Crystal record: Pt4Cu3 (I4/mmm)

This crystal was derived from Au4Cu3 (I4/mmm) by replacing Au by Pt.

Method
Structure relaxed by PBEsol in our DFT code. Relaxed separately: the hybrid HSE06 (our DFT code), the machine-learned potential PET-MAD-S 1.6 and optPBE-vdW (VASP).

Computing times, on virtual CPUs of a shared AMD EPYC server
Method | k-points | One run
PBEsol (our DFT code) | 13×13×13 | 72 s on 1 CPU
optPBE-vdW (VASP) | 13×13×13 | not given
r2SCAN (our DFT code) | 13×13×13 | 57 s on 1 CPU
HSE06 (our DFT code) | 11×11×11 | 41 s on 16 CPUs
PET-MAD-S 1.6 | n/a | under 1 s on 1 CPU
One run is the wall time to compute the 7-atom cell from scratch, at fixed geometry with those k-points, plus any analysis of its bands, orbitals and charges, which differs between methods.

HSE06 tends to make a metal's bands too wide and its moments too large, so a GGA is often nearer to measurement. optPBE-vdW is a nonlocal van der Waals functional whose exchange was fitted to molecular dimers. The density of states is a broadened average over interpolated bands, and can be 20% or more from the value at the Fermi level itself.

Structure
The crystal is tetragonal (I4/mmm). Its primitive cell in JSON:
{"lattice_angstrom": [[0.0, -2.7344, 0.0], [-2.7344, 0.0, 0.0], [1.3672, -1.3672, -12.6238]], "species": ["Cu", "Cu", "Cu", "Pt", "Pt", "Pt", "Pt"], "fractional": [[0.0, 0.0, 0.0], [0.2805, 0.7195, 0.439], [0.7195, 0.2805, 0.561], [0.15, 0.85, 0.7], [0.85, 0.15, 0.3], [0.4296, 0.5704, 0.1408], [0.5704, 0.4296, 0.8592]]}

Properties
Property | PBEsol | HSE06 | PET-MAD-S 1.6 | optPBE-vdW
Formation energy (eV/atom) | −0.079 | −0.130 | −0.108 | −0.087
Volume per atom (Å³) | 13.48 | 13.80 | 13.77 | 14.32
Bulk modulus (GPa) | 233 | n/a | 199 | n/a
Density of states at E_F (states/eV per atom) | 1.05 | 0.53 | n/a | 1.07
Shear modulus (GPa) | 76 | n/a | 75 | n/a
Debye temperature from elasticity (K) | 296 | n/a | 294 | n/a
Highest phonon at Γ (cm⁻¹) | 247 | n/a | 239 | n/a

It has no band gap in PBEsol, and the states at the Fermi level are mainly Pt d. It has none in HSE06 either.

Stability
At 0 K, PBEsol finds no imaginary vibration at the zone centre.